Relaxed structures: RuCo2AlC

One point defect at a time was put into RuCo2AlC: C vacancy; Co-on-Ru antisite. The perfect cell has 30 atoms. Its lattice was held, and the atoms relaxed.

RuCo2AlC (P4/mmm), spin-polarized, relaxed in r2SCAN (doubtful):
{"group": "P4/mmm", "cell": {"a": 3.732, "c": 3.967}, "sites": [["Al", "1c", 0.5, 0.5, 0], ["C", "1b", 0, 0, 0.5], ["Co", "2e", 0, 0.5, 0.5], ["Ru", "1a", 0, 0, 0]]}

A neutral C vacancy in RuCo2AlC (P4/mmm), 30-atom cell, spin-polarized, relaxed in PBEsol:
{"group": "C2/m", "cell": {"a": 10.837, "b": 7.406, "c": 8.735, "beta": 111.8}, "sites": [["Al", "4e", 0.25, 0.25, 0], ["Al", "8j", 0.0837, 0.2522, 0.3284], ["C", "2a", 0, 0, 0], ["C", "4i", 0.1608, 0.5, 0.6782], ["C", "4i", 0.1736, 0, 0.6688], ["Co", "2c", 0, 0, 0.5], ["Co", "2d", 0, 0.5, 0.5], ["Co", "4g", 0, 0.2541, 0], ["Co", "4i", 0.1613, 0.5, 0.1624], ["Co", "4i", 0.1673, 0, 0.1664], ["Co", "8j", 0.1659, 0.2504, 0.664], ["Ru", "4i", 0.0799, 0.5, 0.8425], ["Ru", "4i", 0.0833, 0, 0.8318], ["Ru", "4i", 0.2493, 0.5, 0.5038]]}

A neutral C vacancy in RuCo2AlC (P4/mmm), 30-atom cell, spin-polarized, relaxed in r2SCAN (doubtful):
{"group": "C2/m", "cell": {"a": 10.893, "b": 7.464, "c": 8.768, "beta": 111.56}, "sites": [["Al", "4e", 0.25, 0.25, 0], ["Al", "8j", 0.0835, 0.2528, 0.3277], ["C", "2a", 0, 0, 0], ["C", "4i", 0.1613, 0.5, 0.6776], ["C", "4i", 0.1727, 0, 0.6681], ["Co", "2c", 0, 0, 0.5], ["Co", "2d", 0, 0.5, 0.5], ["Co", "4g", 0, 0.2529, 0], ["Co", "4i", 0.1629, 0.5, 0.1635], ["Co", "4i", 0.1668, 0, 0.1672], ["Co", "8j", 0.1662, 0.2504, 0.6633], ["Ru", "4i", 0.0812, 0.5, 0.8406], ["Ru", "4i", 0.0834, 0, 0.832], ["Ru", "4i", 0.2498, 0.5, 0.5033]]}

A neutral Co-on-Ru antisite in RuCo2AlC (P4/mmm), 30-atom cell, spin-polarized, relaxed in PBEsol:
{"group": "C2/m", "cell": {"a": 10.837, "b": 7.406, "c": 8.735, "beta": 111.8}, "sites": [["Al", "4h", 0, 0.2489, 0.5], ["Al", "8j", 0.1658, 0.2475, 0.1652], ["C", "4i", 0.079, 0, 0.842], ["C", "4i", 0.0835, 0.5, 0.8326], ["C", "4i", 0.2485, 0, 0.5027], ["Co", "2a", 0, 0, 0], ["Co", "4f", 0.25, 0.25, 0.5], ["Co", "4i", 0.0845, 0, 0.3298], ["Co", "4i", 0.0847, 0.5, 0.3309], ["Co", "4i", 0.2487, 0, 0.0017], ["Co", "8j", 0.0826, 0.249, 0.8362], ["Ru", "2b", 0, 0.5, 0], ["Ru", "4i", 0.1645, 0, 0.6705], ["Ru", "4i", 0.165, 0.5, 0.664]]}

A neutral Co-on-Ru antisite in RuCo2AlC (P4/mmm), 30-atom cell, spin-polarized, relaxed in r2SCAN (doubtful):
{"group": "C2/m", "cell": {"a": 10.893, "b": 7.464, "c": 8.768, "beta": 111.56}, "sites": [["Al", "4h", 0, 0.2492, 0.5], ["Al", "8j", 0.166, 0.2482, 0.1654], ["C", "4i", 0.0792, 0, 0.8413], ["C", "4i", 0.0835, 0.5, 0.8329], ["C", "4i", 0.2487, 0, 0.5023], ["Co", "2a", 0, 0, 0], ["Co", "4f", 0.25, 0.25, 0.5], ["Co", "4i", 0.084, 0, 0.3304], ["Co", "4i", 0.0845, 0.5, 0.3311], ["Co", "4i", 0.2475, 0, 0.003], ["Co", "8j", 0.083, 0.2488, 0.8354], ["Ru", "2b", 0, 0.5, 0], ["Ru", "4i", 0.1645, 0.5, 0.6637], ["Ru", "4i", 0.1653, 0, 0.6707]]}
